Relaxed structures: Ge2Si5C

In Ge2Si5C, a fraction x of the Si atoms was replaced by Sn. Every composition used one cell of 8 atoms with 5 of these sites, and the atoms and the lattice relaxed.

Ge2Si5C (Amm2), relaxed in r2SCAN+SOC (our DFT code):
{"group": "Amm2", "cell": {"a": 3.683, "b": 7.483, "c": 10.546}, "sites": [["C", "2a", 0, 0, 0.7475], ["Ge", "4d", 0, 0.2272, 0.8639], ["Si", "2a", 0, 0, 0.2491], ["Si", "2b", 0.5, 0, 0.1234], ["Si", "2b", 0.5, 0, 0.646], ["Si", "4e", 0.5, 0.2489, 0.5031]]}

Ge2Si5C (Amm2), relaxed in SCAN+rVV10 (VASP):
{"group": "Amm2", "cell": {"a": 3.666, "b": 7.465, "c": 10.504}, "sites": [["C", "2a", 0, 0, 0.7468], ["Ge", "4d", 0, 0.2282, 0.864], ["Si", "2a", 0, 0, 0.2491], ["Si", "2b", 0.5, 0, 0.1232], ["Si", "2b", 0.5, 0, 0.6461], ["Si", "4e", 0.5, 0.2488, 0.5034]]}

Ge2Si5C (Amm2), relaxed in LDA (CP2K):
{"group": "Amm2", "cell": {"a": 3.631, "b": 7.401, "c": 10.417}, "sites": [["C", "2a", 0, 0, 0.7477], ["Ge", "4d", 0, 0.2266, 0.8635], ["Si", "2a", 0, 0, 0.2495], ["Si", "2b", 0.5, 0, 0.1228], ["Si", "2b", 0.5, 0, 0.6472], ["Si", "4e", 0.5, 0.2479, 0.5029]]}

Ge2Sn2Si3C (Amm2), relaxed in PBEsol (our DFT code):
{"group": "Amm2", "cell": {"a": 3.891, "b": 7.894, "c": 11.093}, "sites": [["C", "2a", 0, 0, 0.7599], ["Ge", "4d", 0, 0.2102, 0.8688], ["Si", "2b", 0.5, 0, 0.1137], ["Si", "4e", 0.5, 0.2352, 0.9951], ["Sn", "2a", 0, 0, 0.2544], ["Sn", "2b", 0.5, 0, 0.6442]]}

Ge2Sn2Si3C (Amm2), relaxed in r2SCAN+SOC (our DFT code):
{"group": "Amm2", "cell": {"a": 3.907, "b": 7.906, "c": 11.128}, "sites": [["C", "2a", 0, 0, 0.7608], ["Ge", "4d", 0, 0.2116, 0.8692], ["Si", "2b", 0.5, 0, 0.1137], ["Si", "4e", 0.5, 0.2343, 0.9951], ["Sn", "2a", 0, 0, 0.253], ["Sn", "2b", 0.5, 0, 0.6438]]}

Ge2Sn2Si3C (Amm2), relaxed in HSE06 (our DFT code):
{"group": "Amm2", "cell": {"a": 3.905, "b": 7.891, "c": 11.102}, "sites": [["C", "2a", 0, 0, 0.7601], ["Ge", "4d", 0, 0.2111, 0.8691], ["Si", "2b", 0.5, 0, 0.1144], ["Si", "4e", 0.5, 0.2342, 0.9953], ["Sn", "2a", 0, 0, 0.2529], ["Sn", "2b", 0.5, 0, 0.644]]}

Ge2Sn3Si2C (Amm2), unstable to distortion according to a learned potential, relaxed in PBEsol (our DFT code):
{"group": "Amm2", "cell": {"a": 3.98, "b": 8.141, "c": 11.274}, "sites": [["C", "2a", 0, 0, 0.7473], ["Ge", "4d", 0, 0.2072, 0.855], ["Si", "2b", 0.5, 0, 0.1181], ["Si", "2b", 0.5, 0, 0.6662], ["Sn", "2a", 0, 0, 0.2527], ["Sn", "4e", 0.5, 0.2384, 0.5028]]}

Ge2Sn3Si2C (Amm2), unstable to distortion according to a learned potential, relaxed in r2SCAN+SOC (our DFT code):
{"group": "Amm2", "cell": {"a": 4.011, "b": 8.127, "c": 11.413}, "sites": [["C", "2a", 0, 0, 0.7495], ["Ge", "4d", 0, 0.2093, 0.8563], ["Si", "2b", 0.5, 0, 0.1212], ["Si", "2b", 0.5, 0, 0.6606], ["Sn", "2a", 0, 0, 0.252], ["Sn", "4e", 0.5, 0.2433, 0.502]]}

Ge2Sn3Si2C (Amm2), unstable to distortion according to a learned potential, relaxed in SCAN+rVV10 (VASP):
{"group": "Amm2", "cell": {"a": 3.963, "b": 8.13, "c": 11.363}, "sites": [["C", "2a", 0, 0, 0.7489], ["Ge", "4d", 0, 0.2105, 0.8555], ["Si", "2b", 0.5, 0, 0.1185], ["Si", "2b", 0.5, 0, 0.6633], ["Sn", "2a", 0, 0, 0.2519], ["Sn", "4e", 0.5, 0.2403, 0.5032]]}

Ge2Sn3Si2C (Amm2), unstable to distortion according to a learned potential, relaxed in HSE06 (our DFT code):
{"group": "Amm2", "cell": {"a": 3.978, "b": 8.113, "c": 11.464}, "sites": [["C", "2a", 0, 0, 0.7494], ["Ge", "4d", 0, 0.2093, 0.856], ["Si", "2b", 0.5, 0, 0.122], ["Si", "2b", 0.5, 0, 0.659], ["Sn", "2a", 0, 0, 0.2529], ["Sn", "4e", 0.5, 0.2453, 0.5024]]}

Ge2Sn3Si2C (Amm2), unstable to distortion according to a learned potential, relaxed in LDA (CP2K):
{"group": "Amm2", "cell": {"a": 3.932, "b": 8.003, "c": 11.182}, "sites": [["C", "2a", 0, 0, 0.7494], ["Ge", "4d", 0, 0.2098, 0.8562], ["Si", "2b", 0.5, 0, 0.1198], ["Si", "2b", 0.5, 0, 0.6626], ["Sn", "2a", 0, 0, 0.2516], ["Sn", "4e", 0.5, 0.2421, 0.5021]]}

Ge2Sn4SiC (Amm2), relaxed in PBEsol (our DFT code):
{"group": "Amm2", "cell": {"a": 4.103, "b": 8.237, "c": 11.74}, "sites": [["C", "2a", 0, 0, 0.7595], ["Ge", "4d", 0, 0.2072, 0.8572], ["Si", "2b", 0.5, 0, 0.126], ["Sn", "2a", 0, 0, 0.2529], ["Sn", "2b", 0.5, 0, 0.6565], ["Sn", "4e", 0.5, 0.2408, 0.9954]]}

Ge2Sn4SiC (Amm2), relaxed in r2SCAN+SOC (our DFT code):
{"group": "Amm2", "cell": {"a": 4.123, "b": 8.251, "c": 11.794}, "sites": [["C", "2a", 0, 0, 0.7604], ["Ge", "4d", 0, 0.2086, 0.858], ["Si", "2b", 0.5, 0, 0.1262], ["Sn", "2a", 0, 0, 0.2514], ["Sn", "2b", 0.5, 0, 0.6552], ["Sn", "4e", 0.5, 0.2395, 0.9954]]}

Ge2Sn4SiC (Amm2), relaxed in HSE06 (our DFT code):
{"group": "Amm2", "cell": {"a": 4.114, "b": 8.226, "c": 11.782}, "sites": [["C", "2a", 0, 0, 0.7595], ["Ge", "4d", 0, 0.2084, 0.858], ["Si", "2b", 0.5, 0, 0.1269], ["Sn", "2a", 0, 0, 0.2518], ["Sn", "2b", 0.5, 0, 0.6548], ["Sn", "4e", 0.5, 0.2384, 0.9955]]}

Ge2Sn5C (Amm2), unstable to distortion according to a learned potential, relaxed in r2SCAN (our DFT code):
{"group": "Amm2", "cell": {"a": 4.191, "b": 7.335, "c": 14.205}, "sites": [["C", "2a", 0, 0, 0.7894], ["Ge", "4d", 0, 0.2267, 0.8593], ["Sn", "2a", 0, 0, 0.2387], ["Sn", "2b", 0.5, 0, 0.1075], ["Sn", "2b", 0.5, 0, 0.7041], ["Sn", "4e", 0.5, 0.2009, 0.4709]]}

Ge2Sn5C (Amm2), unstable to distortion according to a learned potential, relaxed in PBEsol (our DFT code):
{"group": "Amm2", "cell": {"a": 4.169, "b": 7.321, "c": 14.032}, "sites": [["C", "2a", 0, 0, 0.7869], ["Ge", "4d", 0, 0.225, 0.8595], ["Sn", "2a", 0, 0, 0.2402], ["Sn", "2b", 0.5, 0, 0.1082], ["Sn", "2b", 0.5, 0, 0.7011], ["Sn", "4e", 0.5, 0.2004, 0.4724]]}

Ge2Sn5C (Amm2), unstable to distortion according to a learned potential, relaxed in r2SCAN+SOC (our DFT code):
{"group": "Amm2", "cell": {"a": 4.191, "b": 7.331, "c": 14.203}, "sites": [["C", "2a", 0, 0, 0.7897], ["Ge", "4d", 0, 0.227, 0.8594], ["Sn", "2a", 0, 0, 0.2384], ["Sn", "2b", 0.5, 0, 0.1073], ["Sn", "2b", 0.5, 0, 0.7042], ["Sn", "4e", 0.5, 0.2007, 0.4708]]}

Ge2Sn5C (Amm2), unstable to distortion according to a learned potential, relaxed in HSE06 (our DFT code):
{"group": "Amm2", "cell": {"a": 4.181, "b": 7.273, "c": 14.388}, "sites": [["C", "2a", 0, 0, 0.7912], ["Ge", "4d", 0, 0.2283, 0.8592], ["Sn", "2a", 0, 0, 0.2373], ["Sn", "2b", 0.5, 0, 0.1062], ["Sn", "2b", 0.5, 0, 0.7081], ["Sn", "4e", 0.5, 0.2009, 0.4693]]}
